Crystal record: Fe7PtMnNi5 (P4mm)

Fe7PtMnNi5 was modelled from Fe7CoPdNi5 (P4mm; itself made from NiFe by substitution) by replacing Pd by Mn, then replacing Co by Pt.

The geometry is from PBEsol (VASP, 500 eV cutoff) under symmetry constraints. Single-point runs followed with r2SCAN (VASP). Values from the machine-learned potential MACE-MPA-0 follow a separate relaxation.

Computing times, on virtual CPUs of a shared Intel Xeon server
Method | k-points | One run
PBEsol (VASP) | 12×12×1 | 3.1 min on 16 CPUs
r2SCAN (VASP) | 12×12×1 | 48 min on 8 CPUs
MACE-MPA-0 | n/a | under 1 s on 1 CPU
One run is the wall time to compute the 14-atom cell from scratch, at fixed geometry with those k-points, plus any analysis of its bands, orbitals and charges, which differs between methods.

The formation energy's elemental references include antiferromagnetic fcc Mn. The density of states is a broadened average over interpolated bands, and can be 20% or more from the value at the Fermi level itself. The spins were started parallel, and another order may lie lower.

Property | Method and value
Formation energy (eV/atom) | MACE-MPA-0 gives −0.033
Spin moment per atom (μB) | r2SCAN gives 1.89
Volume per atom (Å³) | MACE-MPA-0 gives 11.79
Bulk modulus (GPa) | MACE-MPA-0 gives 174
Density of states within 0.4 eV of E_F (states/eV per atom) | r2SCAN gives 0.60

PBEsol in the program Quantum ESPRESSO has no result, as it failed a test of convergence.

At 0 K, MACE-MPA-0 finds no imaginary vibration at the zone centre.

The crystal is tetragonal (P4mm). Its primitive cell in POSCAR format:
Fe7PtMnNi5
1.0
-2.5191 0 0
0 -2.5191 0
0 0 24.6141
Fe Pt Ni Mn
7 1 5 1
Direct
0 0 0.9903
0 0 0.1504
0 0 0.2908
0 0 0.4314
0 0 0.5719
0 0 0.7124
0 0 0.8528
0.5 0.5 0.0701
0.5 0.5 0.2204
0.5 0.5 0.3612
0.5 0.5 0.5016
0.5 0.5 0.6422
0.5 0.5 0.7827
0.5 0.5 0.9218